Relaxed structures: LaNiSb

Films of LaNiSb with (11-20) faces were cut to different thicknesses. Each has the bulk's composition, and bare surfaces. The in-plane lattice was held at the bulk's, and all atoms relaxed.

LaNiSb (P63/mmc), relaxed in r2SCAN+rVV10:
{"group": "P6_3/mmc", "cell": {"a": 4.384, "c": 8.48}, "sites": [["La", "2a", 0, 0, 0], ["Ni", "2c", "1/3", "2/3", 0.25], ["Sb", "2d", "1/3", "2/3", 0.75]]}

The (11-20) surface of LaNiSb (P63/mmc), 4.4 Å film, relaxed in r2SCAN:
12
Lattice="8.5347 0 0 0 7.6169 0 0 0 15.1825" pbc="T T F"
Sb 2.134 1.296 6.131
Sb 6.401 6.321 6.131
La 0 3.808 6.882
La 4.267 3.808 6.882
Ni 6.401 1.076 6.959
Ni 2.134 6.541 6.959
Ni 2.134 2.733 8.223
Ni 6.401 4.884 8.223
La 0 0 8.3
La 4.267 0 8.3
Sb 6.401 2.513 9.051
Sb 2.134 5.104 9.051

The (11-20) surface of LaNiSb (P63/mmc), 4.4 Å film, relaxed in PBEsol:
12
Lattice="8.3415 0 0 0 7.5603 0 0 0 15.1825" pbc="T T F"
Sb 2.085 1.25 6.13
Sb 6.256 6.31 6.13
La 0 3.78 6.873
La 4.171 3.78 6.873
Ni 6.256 1.121 6.951
Ni 2.085 6.439 6.951
Ni 2.085 2.659 8.232
Ni 6.256 4.901 8.232
La 0 0 8.31
La 4.171 0 8.31
Sb 6.256 2.53 9.053
Sb 2.085 5.03 9.053

The (11-20) surface of LaNiSb (P63/mmc), 4.4 Å film, relaxed in r2SCAN+rVV10:
12
Lattice="8.4808 0 0 0 7.5925 0 0 0 15.1825" pbc="T T F"
Sb 2.12 1.275 6.129
Sb 6.361 6.317 6.129
La 0 3.796 6.871
La 4.24 3.796 6.871
Ni 6.361 1.095 6.956
Ni 2.12 6.498 6.956
Ni 2.12 2.701 8.226
Ni 6.361 4.891 8.226
La 0 0 8.311
La 4.24 0 8.311
Sb 6.361 2.521 9.053
Sb 2.12 5.072 9.053

The (11-20) surface of LaNiSb (P63/mmc), 6.5 Å film, relaxed in r2SCAN:
18
Lattice="8.5347 0 0 0 7.6169 0 0 0 17.3651" pbc="T T F"
Sb 2.134 1.381 6.338
Sb 6.401 6.236 6.338
La 0 3.808 6.58
La 4.267 3.808 6.58
Ni 6.401 1.057 6.877
Ni 2.134 6.56 6.877
La 0 0 8.683
La 4.267 0 8.683
Ni 2.134 2.447 8.683
Sb 6.401 2.694 8.683
Sb 2.134 4.922 8.683
Ni 6.401 5.17 8.683
Ni 6.401 1.057 10.488
Ni 2.134 6.56 10.488
La 0 3.808 10.786
La 4.267 3.808 10.786
Sb 2.134 1.381 11.027
Sb 6.401 6.236 11.027

The (11-20) surface of LaNiSb (P63/mmc), 6.5 Å film, relaxed in PBEsol:
18
Lattice="8.3415 0 0 0 7.5603 0 0 0 17.3651" pbc="T T F"
Sb 2.085 1.354 6.346
Sb 6.256 6.206 6.346
La 0 3.78 6.591
La 4.171 3.78 6.591
Ni 6.256 1.073 6.871
Ni 2.085 6.487 6.871
La 0 0 8.683
La 4.171 0 8.683
Ni 2.085 2.405 8.683
Sb 6.256 2.687 8.683
Sb 2.085 4.873 8.683
Ni 6.256 5.155 8.683
Ni 6.256 1.073 10.494
Ni 2.085 6.487 10.494
La 0 3.78 10.774
La 4.171 3.78 10.774
Sb 2.085 1.354 11.019
Sb 6.256 6.206 11.019

The (11-20) surface of LaNiSb (P63/mmc), 6.5 Å film, relaxed in r2SCAN+rVV10:
18
Lattice="8.4808 0 0 0 7.5925 0 0 0 17.3651" pbc="T T F"
Sb 2.12 1.361 6.339
Sb 6.361 6.231 6.339
La 0 3.796 6.573
La 4.24 3.796 6.573
Ni 6.361 1.077 6.869
Ni 2.12 6.516 6.869
La 0 0 8.683
La 4.24 0 8.683
Ni 2.12 2.422 8.683
Sb 6.361 2.698 8.683
Sb 2.12 4.894 8.683
Ni 6.361 5.171 8.683
Ni 6.361 1.077 10.496
Ni 2.12 6.516 10.496
La 0 3.796 10.792
La 4.24 3.796 10.792
Sb 2.12 1.361 11.026
Sb 6.361 6.231 11.026

The (11-20) surface of LaNiSb (P63/mmc), 8.7 Å film, relaxed in r2SCAN:
24
Lattice="8.5347 0 0 0 7.6169 0 0 0 19.5476" pbc="T T F"
Sb 2.134 1.38 6.208
Sb 6.401 6.237 6.208
La 0 3.808 6.737
La 4.267 3.808 6.737
Ni 6.401 1.038 6.876
Ni 2.134 6.579 6.876
La 0 0 8.437
La 4.267 0 8.437
Ni 2.134 2.533 8.535
Ni 6.401 5.084 8.535
Sb 6.401 2.584 8.835
Sb 2.134 5.033 8.835
Sb 2.134 1.225 10.713
Sb 6.401 6.392 10.713
Ni 6.401 1.276 11.013
Ni 2.134 6.341 11.013
La 0 3.808 11.11
La 4.267 3.808 11.11
Ni 2.134 2.77 12.671
Ni 6.401 4.847 12.671
La 0 0 12.81
La 4.267 0 12.81
Sb 6.401 2.428 13.339
Sb 2.134 5.189 13.339

The (11-20) surface of LaNiSb (P63/mmc), 8.7 Å film, relaxed in PBEsol:
24
Lattice="8.3415 0 0 0 7.5603 0 0 0 19.5476" pbc="T T F"
Sb 2.085 1.348 6.22
Sb 6.256 6.212 6.22
La 0 3.78 6.757
La 4.171 3.78 6.757
Ni 6.256 1.061 6.881
Ni 2.085 6.499 6.881
La 0 0 8.452
La 4.171 0 8.452
Ni 2.085 2.5 8.533
Ni 6.256 5.06 8.533
Sb 6.256 2.572 8.851
Sb 2.085 4.988 8.851
Sb 2.085 1.208 10.696
Sb 6.256 6.352 10.696
Ni 6.256 1.28 11.015
Ni 2.085 6.28 11.015
La 0 3.78 11.096
La 4.171 3.78 11.096
Ni 2.085 2.719 12.667
Ni 6.256 4.841 12.667
La 0 0 12.791
La 4.171 0 12.791
Sb 6.256 2.432 13.327
Sb 2.085 5.128 13.327

The (11-20) surface of LaNiSb (P63/mmc), 8.7 Å film, relaxed in r2SCAN+rVV10:
24
Lattice="8.4808 0 0 0 7.5925 0 0 0 19.5476" pbc="T T F"
Sb 2.12 1.364 6.213
Sb 6.361 6.229 6.213
La 0 3.796 6.732
La 4.24 3.796 6.732
Ni 6.361 1.054 6.874
Ni 2.12 6.538 6.874
La 0 0 8.447
La 4.24 0 8.447
Ni 2.12 2.512 8.539
Ni 6.361 5.08 8.539
Sb 6.361 2.584 8.837
Sb 2.12 5.008 8.837
Sb 2.12 1.212 10.711
Sb 6.361 6.38 10.711
Ni 6.361 1.284 11.009
Ni 2.12 6.308 11.009
La 0 3.796 11.101
La 4.24 3.796 11.101
Ni 2.12 2.742 12.674
Ni 6.361 4.851 12.674
La 0 0 12.816
La 4.24 0 12.816
Sb 6.361 2.433 13.335
Sb 2.12 5.16 13.335

The (11-20) surface of LaNiSb (P63/mmc), 10.9 Å film, relaxed in r2SCAN:
30
Lattice="8.5347 0 0 0 7.6169 0 0 0 21.7301" pbc="T T F"
Sb 2.134 1.391 6.276
Sb 6.401 6.226 6.276
La 0 3.808 6.64
La 4.267 3.808 6.64
Ni 6.401 1.043 6.822
Ni 2.134 6.574 6.822
La 0 0 8.532
La 4.267 0 8.532
Ni 2.134 2.492 8.62
Ni 6.401 5.125 8.62
Sb 6.401 2.603 8.719
Sb 2.134 5.014 8.719
Sb 2.134 1.246 10.865
Ni 6.401 1.296 10.865
La 0 3.808 10.865
La 4.267 3.808 10.865
Ni 2.134 6.321 10.865
Sb 6.401 6.371 10.865
Sb 6.401 2.603 13.011
Sb 2.134 5.014 13.011
Ni 2.134 2.492 13.11
Ni 6.401 5.125 13.11
La 0 0 13.199
La 4.267 0 13.199
Ni 6.401 1.043 14.908
Ni 2.134 6.574 14.908
La 0 3.808 15.091
La 4.267 3.808 15.091
Sb 2.134 1.391 15.454
Sb 6.401 6.226 15.454

The (11-20) surface of LaNiSb (P63/mmc), 10.9 Å film, relaxed in PBEsol:
30
Lattice="8.3415 0 0 0 7.5603 0 0 0 21.7301" pbc="T T F"
Sb 2.085 1.365 6.295
Sb 6.256 6.196 6.295
La 0 3.78 6.67
La 4.171 3.78 6.67
Ni 6.256 1.056 6.837
Ni 2.085 6.504 6.837
La 0 0 8.555
La 4.171 0 8.555
Ni 2.085 2.46 8.627
Ni 6.256 5.1 8.627
Sb 6.256 2.588 8.741
Sb 2.085 4.972 8.741
Sb 2.085 1.239 10.865
Ni 6.256 1.28 10.865
La 0 3.78 10.865
La 4.171 3.78 10.865
Ni 2.085 6.28 10.865
Sb 6.256 6.321 10.865
Sb 6.256 2.588 12.989
Sb 2.085 4.972 12.989
Ni 2.085 2.46 13.103
Ni 6.256 5.1 13.103
La 0 0 13.175
La 4.171 0 13.175
Ni 6.256 1.056 14.893
Ni 2.085 6.504 14.893
La 0 3.78 15.06
La 4.171 3.78 15.06
Sb 2.085 1.365 15.435
Sb 6.256 6.196 15.435

The (11-20) surface of LaNiSb (P63/mmc), 10.9 Å film, relaxed in r2SCAN+rVV10:
30
Lattice="8.4808 0 0 0 7.5925 0 0 0 21.7301" pbc="T T F"
Sb 2.12 1.375 6.283
Sb 6.361 6.218 6.283
La 0 3.796 6.639
La 4.24 3.796 6.639
Ni 6.361 1.058 6.821
Ni 2.12 6.535 6.821
La 0 0 8.543
La 4.24 0 8.543
Ni 2.12 2.475 8.625
Ni 6.361 5.118 8.625
Sb 6.361 2.6 8.724
Sb 2.12 4.992 8.724
Sb 2.12 1.238 10.865
Ni 6.361 1.297 10.865
La 0 3.796 10.865
La 4.24 3.796 10.865
Ni 2.12 6.296 10.865
Sb 6.361 6.355 10.865
Sb 6.361 2.6 13.006
Sb 2.12 4.992 13.006
Ni 2.12 2.475 13.105
Ni 6.361 5.118 13.105
La 0 0 13.187
La 4.24 0 13.187
Ni 6.361 1.058 14.909
Ni 2.12 6.535 14.909
La 0 3.796 15.092
La 4.24 3.796 15.092
Sb 2.12 1.375 15.447
Sb 6.361 6.218 15.447
